Tetragonal Er2BiN2 from first principles

This crystal was derived from La2BiO2 (I4/mmm) by replacing La by Er, then replacing O by N.

Method
Structure relaxed by PBEsol in the program VASP. Also run on that structure: the hybrid HSE06 (our DFT code). Relaxed separately: LDA+U (our DFT code; an effective U of 6 eV on Er f (orthogonalised atomic orbitals)).

Computing times, on virtual CPUs of a shared AMD EPYC server
Method | k-points | One run
PBEsol (VASP) | 9×9×9 | not given
LDA+U (our DFT code) | 9×9×9 | 1.7 min on 1 CPU
MGGAC (VASP) | 9×9×9 | not given
r2SCAN (our DFT code) | 9×9×9 | 88 s on 2 CPUs
HSE06 (our DFT code) | 7×7×7 | 3.1 min on 8 CPUs
One run is the wall time to compute the 5-atom cell from scratch, at fixed geometry with those k-points, plus any analysis of its bands, orbitals and charges, which differs between methods.

The cell's proportions changed by 35% as it relaxed. A machine-learned potential finds that this structure, once disturbed, distorts and gains at least 178 meV per atom. PBEsol: Without U the 4f levels lie too near the Fermi level. HSE06: An open 4f shell can settle in one of several states, which need not be the lowest. LDA+U: An open 4f shell can settle in one of several states, which need not be the lowest. HSE06 tends to make a metal's bands too wide and its moments too large, so a GGA is often nearer to measurement. The density of states is a broadened average over interpolated bands, and can be 20% or more from the value at the Fermi level itself. The spins were started parallel, and another order may lie lower.

Structure
data_Er2BiN2
_symmetry_space_group_name_H-M 'I4/mmm'
_symmetry_Int_Tables_number 139
_cell_length_a 4.086
_cell_length_b 4.086
_cell_length_c 11.088
_cell_angle_alpha 90
_cell_angle_beta 90
_cell_angle_gamma 90
loop_
_atom_site_label
_atom_site_fract_x
_atom_site_fract_y
_atom_site_fract_z
N1 0 0.5 0.25
Er1 0 0 0.3264
Bi1 0 0 0

Properties
Method | Formation energy (eV/atom) | Spin moment per atom (μB) | Volume per atom (Å³) | Density of states at E_F (states/eV per atom)
PBEsol | −0.885 | 1.13 | 18.51 | 2.62
HSE06 | n/a | 1.25 | n/a | 0.38
LDA+U | n/a | 1.18 | 18.03 | 0.46

It has no band gap in PBEsol, and the states at the Fermi level are mainly Er f. It has none in HSE06 either.

Stability
At 0 K, the machine-learned potential SevenNet-l3i5 finds it unstable against strain.